Relaxed structures: PtNiSi2

Superlattices of PtNiSi2 and PtNiGe2 were built with (100) interfaces. Each has n planes of Si and then n of Ge, and n was varied. Indices refer to the conventional cell of the ordered crystal (Pmn21). Each stands free: its atoms and lattice relaxed, so the two kinds of layer share one in-plane lattice. The two pure crystals are given unstrained, in the same structure.

PtNiSiGe (Pm), 1 + 1 superlattice, relaxed in LDA:
{"group": "Pm", "cell": {"a": 5.377, "b": 3.523, "c": 5.829, "beta": 90.7}, "sites": [["Ge", "1a", 0.0659, 0, 0.4162], ["Ge", "1a", 0.5778, 0, 0.0929], ["Ni", "1a", 0.247, 0, 0.8039], ["Ni", "1b", 0.7494, 0.5, 0.315], ["Pt", "1a", 0.7395, 0, 0.6911], ["Pt", "1b", 0.2546, 0.5, 0.1823], ["Si", "1b", 0.4275, 0.5, 0.589], ["Si", "1b", 0.9383, 0.5, 0.9095]]}

PtNiSiGe (P21), 2 + 2 superlattice, relaxed in LDA:
{"group": "P2_1", "cell": {"a": 5.388, "b": 5.823, "c": 7.037, "beta": 90.06}, "sites": [["Ge", "2a", 0.0628, 0.9087, 0.1233], ["Ge", "2a", 0.4275, 0.0962, 0.8751], ["Ni", "2a", 0.2467, 0.3083, 0.1379], ["Ni", "2a", 0.2477, 0.3063, 0.6146], ["Pt", "2a", 0.2573, 0.6876, 0.3858], ["Pt", "2a", 0.2603, 0.6877, 0.8607], ["Si", "2a", 0.0643, 0.9201, 0.6238], ["Si", "2a", 0.4232, 0.085, 0.3773]]}

PtNiGe2 (Pmn21), relaxed in LDA:
{"group": "Pmn2_1", "cell": {"a": 3.57, "b": 5.46, "c": 5.913}, "sites": [["Ge", "2a", 0, 0.4272, 0.092], ["Ge", "2a", 0, 0.9417, 0.4103], ["Ni", "2a", 0, 0.7512, 0.8094], ["Pt", "2a", 0, 0.2587, 0.6883]]}
